BeZn3O4 (Cm)

The starting structure is that of ZnO (P6_3mc), with 1/4 of the Zn replaced by Be in one ordered arrangement.

How was it computed?
We optimised the atoms and lattice with plane-wave PBE in VASP, keeping the symmetry. For comparison we relaxed it with the machine-learned potential SevenNet-l3i5.

Computing times, on virtual CPUs of a shared server
Method | k-points | One run
PBE (VASP) | 8×5×8 | 3.2 min on 1 CPU
SevenNet-l3i5 | n/a | under 1 s on 1 CPU
One run is the wall time to compute the 8-atom cell from scratch, at fixed geometry with those k-points, plus any analysis of its bands, orbitals and charges, which differs between methods.

Where are the atoms?
The crystal is monoclinic (Cm). Its primitive cell in extended XYZ format, in Å:
8
Lattice="0 3.1255 0 -2.6217 0 4.7815 5.8452 -1.5627 -0.0072" pbc="T T T"
Be -0.368 1.563 0.759
O 4.659 1.563 1.234
O 1.096 1.563 1.545
O 3.008 0 3.864
O -0.042 0 4.121
Zn 2.807 1.563 0.482
Zn 1.328 0 2.743
Zn 4.079 1.563 3.201

Be has 4 O at 1.66 to 1.83 Å; Zn has 4 O at 1.94 to 2.05 Å.

What is known of its stability?
At 0 K, PBE finds no imaginary vibration at the zone centre.

What does the calculation predict?
Property | Method and value
Formation energy (eV/atom) | PBE gives −1.676, SevenNet-l3i5 gives −1.690
Bulk modulus (GPa) | PBE gives 137, SevenNet-l3i5 gives 140
Shear modulus (GPa) | PBE gives 49, SevenNet-l3i5 gives 49